Relaxed structures: BaGa2As2

Biaxial strain was applied to BaGa2As2 in the (001) plane. Positive strain is tensile. The atoms and the rest of the lattice relaxed, so that the only stress is the imposed one.

BaGa2As2 (P21/c), -1.2% biaxial strain in the (001) plane, relaxed in PBE (GPAW):
{"group": "P2_1/c", "cell": {"a": 7.534, "b": 10.0, "c": 7.78, "beta": 115.23}, "sites": [["As", "4e", 0.2152, 0.1089, 0.5297], ["As", "4e", 0.2671, 0.6801, 0.4523], ["Ba", "4e", 0.4135, 0.1027, 0.2188], ["Ga", "4e", 0.0548, 0.7118, 0.6314], ["Ga", "4e", 0.0632, 0.0143, 0.74]]}

BaGa2As2 (P21/c), +1.2% biaxial strain in the (001) plane, relaxed in PBE (GPAW):
{"group": "P2_1/c", "cell": {"a": 7.717, "b": 10.243, "c": 7.656, "beta": 116.0}, "sites": [["As", "4e", 0.2154, 0.1062, 0.528], ["As", "4e", 0.2597, 0.676, 0.4576], ["Ba", "4e", 0.4229, 0.1102, 0.2168], ["Ga", "4e", 0.0488, 0.714, 0.6338], ["Ga", "4e", 0.0628, 0.016, 0.7411]]}

BaGa2As2 (P21/c), +2.4% biaxial strain in the (001) plane, relaxed in PBE (GPAW):
{"group": "P2_1/c", "cell": {"a": 7.808, "b": 10.364, "c": 7.592, "beta": 116.42}, "sites": [["As", "4e", 0.2155, 0.1056, 0.5277], ["As", "4e", 0.2566, 0.6742, 0.4601], ["Ba", "4e", 0.4272, 0.113, 0.2157], ["Ga", "4e", 0.046, 0.7146, 0.6347], ["Ga", "4e", 0.0624, 0.0164, 0.7415]]}

BaGa2As2 (P21/c), +2.4% biaxial strain in the (001) plane, other dimensions held, relaxed in PBE (GPAW):
{"group": "P2_1/c", "cell": {"a": 7.808, "b": 10.364, "c": 7.754, "beta": 116.14}, "sites": [["As", "4e", 0.2136, 0.1048, 0.5262], ["As", "4e", 0.255, 0.673, 0.4574], ["Ba", "4e", 0.4273, 0.1137, 0.2178], ["Ga", "4e", 0.0476, 0.7152, 0.636], ["Ga", "4e", 0.0623, 0.0178, 0.7397]]}
